Relaxed structures: Ga2AlP3

The Al and Ga atoms of Ga2AlP3 were arranged in different patterns on the sites that they share. All patterns used one cell of 12 atoms with 6 of these sites, and the atoms and the lattice relaxed.

Ga2AlP3 (Cmc21), Cmc21 order with 44% unlike pairs, relaxed in PBEsol (VASP):
{"group": "Cmc2_1", "cell": {"a": 3.843, "b": 19.951, "c": 6.326}, "sites": [["Al", "4a", 0, 0.4443, 0.5011], ["Ga", "4a", 0, 0.1115, 0.4999], ["Ga", "4a", 0, 0.2224, 0.9991], ["P", "4a", 0, 0.1115, 0.1265], ["P", "4a", 0, 0.2224, 0.6253], ["P", "4a", 0, 0.444, 0.1261]]}

Ga2AlP3 (Cmc21), Cmc21 order with 56% unlike pairs, relaxed in PBEsol (VASP):
{"group": "Cmc2_1", "cell": {"a": 3.843, "b": 19.956, "c": 6.327}, "sites": [["Al", "4a", 0, 0.111, 0.5016], ["Ga", "4a", 0, 0.2222, 0.0011], ["Ga", "4a", 0, 0.4443, 0.5005], ["P", "4a", 0, 0.1111, 0.1264], ["P", "4a", 0, 0.2225, 0.6274], ["P", "4a", 0, 0.4448, 0.1271]]}

Ga2AlP3 (Cm), relaxed in PBEsol (VASP):
{"group": "Cm", "cell": {"a": 19.955, "b": 3.843, "c": 6.326, "beta": 90.01}, "sites": [["Al", "2a", 0.0559, 0.5, 0.0018], ["Al", "2a", 0.3889, 0.5, 0.002], ["Ga", "2a", 0.1113, 0, 0.5005], ["Ga", "2a", 0.2223, 0, 0.0007], ["Ga", "2a", 0.2777, 0.5, 0.5005], ["Ga", "2a", 0.4445, 0, 0.5011], ["P", "2a", 0.0557, 0.5, 0.6265], ["P", "2a", 0.1116, 0, 0.1271], ["P", "2a", 0.2224, 0, 0.6268], ["P", "2a", 0.2775, 0.5, 0.1269], ["P", "2a", 0.3889, 0.5, 0.6267], ["P", "2a", 0.4446, 0, 0.1277]]}

Ga2AlP3 (Cmc21), Cmc21 order with 33% unlike pairs, relaxed in PBEsol (VASP):
{"group": "Cmc2_1", "cell": {"a": 3.842, "b": 19.958, "c": 6.325}, "sites": [["Al", "4a", 0, 0.2777, 0.5018], ["Ga", "4a", 0, 0.0554, 0.0008], ["Ga", "4a", 0, 0.3895, 0.0005], ["P", "4a", 0, 0.0554, 0.6269], ["P", "4a", 0, 0.2783, 0.1271], ["P", "4a", 0, 0.3892, 0.6269]]}
